Crystal record: La2CdO2 (I4/mmm)

This crystal was built from La2ZnO2 (I4/mmm) by replacing Zn by Cd.

Structure relaxed by PBEsol in our DFT code. Relaxed separately: the hybrid HSE06 (our DFT code), the machine-learned potential PET-OMat-S and r2SCAN (our DFT code).

Computing times, on virtual CPUs of a shared AMD EPYC server
Method | k-points | One run
PBEsol (our DFT code) | 9×9×9 | 30 s on 1 CPU
r2SCAN (our DFT code) | 9×9×9 | 23 s on 1 CPU
HSE06 (our DFT code) | 7×7×7 | 42 s on 4 CPUs
HSE06 (VASP) | 8×8×8 | not given
PET-OMat-S | n/a | under 1 s on 1 CPU
One run is the wall time to compute the 5-atom cell from scratch, at fixed geometry with those k-points, plus any analysis of its bands, orbitals and charges, which differs between methods. HSE06 (VASP) takes its exact exchange from every second k-point along each axis.

HSE06 tends to make a metal's bands too wide and its moments too large, so a GGA is often nearer to measurement. The density of states is a broadened average over interpolated bands, and can be 20% or more from the value at the Fermi level itself.

data_La2CdO2
_symmetry_space_group_name_H-M 'I4/mmm'
_symmetry_Int_Tables_number 139
_cell_length_a 4.136
_cell_length_b 4.136
_cell_length_c 12.936
_cell_angle_alpha 90
_cell_angle_beta 90
_cell_angle_gamma 90
loop_
_atom_site_label
_atom_site_fract_x
_atom_site_fract_y
_atom_site_fract_z
O1 0 0.5 0.25
Cd1 0 0 0
La1 0 0 0.3391

Formation energy (eV/atom): PBEsol gives −2.394, HSE06 gives −2.453, r2SCAN gives −2.567
Volume per atom (Å³): PBEsol gives 22.13, HSE06 gives 23.01, PET-OMat-S gives 23.07, r2SCAN gives 22.88
Bulk modulus (GPa): PBEsol gives 56, HSE06 gives 55, PET-OMat-S gives 48, r2SCAN gives 57
Density of states at E_F (states/eV per atom): PBEsol gives 0.65, HSE06 gives 0.45, r2SCAN gives 0.57
Shear modulus (GPa): PBEsol gives 25, HSE06 gives 24, PET-OMat-S gives 27, r2SCAN gives 24
Debye temperature from elasticity (K): PBEsol gives 233, HSE06 gives 234, PET-OMat-S gives 247, r2SCAN gives 232
Highest phonon at Γ (cm⁻¹): PBEsol gives 383, HSE06 gives 391, PET-OMat-S gives 368, r2SCAN gives 384

It has no band gap in PBEsol. It has none in HSE06 either.

At 0 K, PBEsol finds no imaginary vibration at the zone centre, though HSE06 finds a vibration that is very soft or unstable.